Tetragonal MgLa2Hg3 from first principles

This crystal was built from CaLa2Zn3 (P4/mmm) by replacing Zn by Hg, then replacing Ca by Mg.

How was it computed?
The geometry is from r2SCAN (500 eV cutoff) under symmetry constraints. Values from the hybrid HSE06, PBEsol and the machine-learned potential PET-OMAD-S follow a separate relaxation.

Computing times, on virtual CPUs of a shared Intel Xeon server
Method | k-points | One run
r2SCAN | 9×9×3 | 41 s on 1 CPU
PBEsol | 9×9×3 | 36 s on 1 CPU
r2SCAN+D3(BJ) | 9×9×3 | 47 s on 1 CPU
HSEsol | 7×7×3 | 58 s on 4 CPUs
HSE06 | 7×7×3 | 48 s on 4 CPUs
PET-OMAD-S | n/a | under 1 s on 1 CPU
One run is the wall time to compute the 6-atom cell from scratch, at fixed geometry with those k-points, plus any analysis of its bands, orbitals and charges, which differs between methods.

r2SCAN: This metal's phonons change too much with the k-mesh or smearing to give. HSE06 tends to make a metal's bands too wide and its moments too large, so a GGA is often nearer to measurement. The density of states is a broadened average over interpolated bands, and can be 20% or more from the value at the Fermi level itself.

What does the calculation predict?
Property | r2SCAN | HSE06 | PBEsol | PET-OMAD-S
Formation energy (eV/atom) | −0.473 | −0.490 | −0.488 | −0.566
Volume per atom (Å³) | 26.06 | 27.03 | 25.06 | 25.29
Bulk modulus (GPa) | n/a | 41 | 54 | 52
Density of states at E_F (states/eV per atom) | 0.74 | 0.69 | 0.79 | n/a
Shear modulus (GPa) | n/a | n/a | 22 | 15
Debye temperature from elasticity (K) | n/a | n/a | 169 | 141
Highest phonon at Γ (cm⁻¹) | n/a | 169 | n/a | 175

It has no band gap in r2SCAN, and the states at the Fermi level are mainly La d. It has none in HSEsol or HSE06 either.

What is known of its stability?
At 0 K, r2SCAN finds no imaginary vibration at the zone centre.

Where are the atoms?
{"space_group": "P4/mmm (No. 123)", "abc_angstrom": [3.582, 3.582, 12.185], "angles": [90, 90, 90], "sites": [["Mg", "1a", 0, 0, 0], ["Hg", "1d", 0.5, 0.5, 0.5], ["Hg", "2h", 0.5, 0.5, 0.1378], ["La", "2g", 0, 0, 0.3188]]}